Relaxed structures: SiC

In SiC, one Si atom in 16 was replaced by Mn, Te or Pt. All runs used one cell of 32 atoms, in which the atoms and the lattice relaxed.

SiC (F-43m), relaxed in HISS:
{"group": "F-43m", "cell": {"a": 4.328}, "sites": [["C", "4d", 0.25, 0.25, 0.75], ["Si", "4a", 0, 0, 0]]}

Mn substituting for Si in SiC (F-43m), 1 in 16, spin-polarized, relaxed in r2SCAN:
{"group": "I-43m", "cell": {"a": 8.736}, "sites": [["C", "8c", 0.1298, 0.1298, 0.8702], ["C", "24g", 0.1246, 0.1246, 0.3753], ["Mn", "2a", 0, 0, 0], ["Si", "6b", 0, 0, 0.5], ["Si", "24g", 0.0009, 0.2505, 0.2505]]}

Mn substituting for Si in SiC (F-43m), 1 in 16, spin-polarized, relaxed in PBEsol:
{"group": "I-43m", "cell": {"a": 8.725}, "sites": [["C", "8c", 0.1278, 0.1278, 0.8722], ["C", "24g", 0.1245, 0.375, 0.625], ["Mn", "2a", 0, 0, 0], ["Si", "6b", 0, 0, 0.5], ["Si", "24g", 0.0014, 0.2502, 0.2502]]}

Te substituting for Si in SiC (F-43m), 1 in 16, relaxed in r2SCAN:
{"group": "I-43m", "cell": {"a": 8.791}, "sites": [["C", "8c", 0.1371, 0.1371, 0.8629], ["C", "24g", 0.1236, 0.1236, 0.3748], ["Si", "6b", 0, 0, 0.5], ["Si", "24g", 0.0018, 0.2545, 0.2545], ["Te", "2a", 0, 0, 0]]}

Te substituting for Si in SiC (F-43m), 1 in 16, relaxed in PBEsol:
{"group": "I-43m", "cell": {"a": 8.788}, "sites": [["C", "8c", 0.1371, 0.1371, 0.8629], ["C", "24g", 0.1236, 0.1236, 0.3747], ["Si", "6b", 0, 0, 0.5], ["Si", "24g", 0.002, 0.2545, 0.2545], ["Te", "2a", 0, 0, 0]]}

Pt substituting for Si in SiC (F-43m), 1 in 16, relaxed in r2SCAN:
{"group": "I-43m", "cell": {"a": 8.768}, "sites": [["C", "8c", 0.1356, 0.1356, 0.8644], ["C", "24g", 0.124, 0.124, 0.3752], ["Pt", "2a", 0, 0, 0], ["Si", "6b", 0, 0, 0.5], ["Si", "24g", 0.0011, 0.2517, 0.2517]]}

Pt substituting for Si in SiC (F-43m), 1 in 16, relaxed in PBEsol:
{"group": "I-43m", "cell": {"a": 8.763}, "sites": [["C", "8c", 0.1347, 0.1347, 0.8653], ["C", "24g", 0.1241, 0.1241, 0.3753], ["Pt", "2a", 0, 0, 0], ["Si", "6b", 0, 0, 0.5], ["Si", "24g", 0.0014, 0.2516, 0.2516]]}
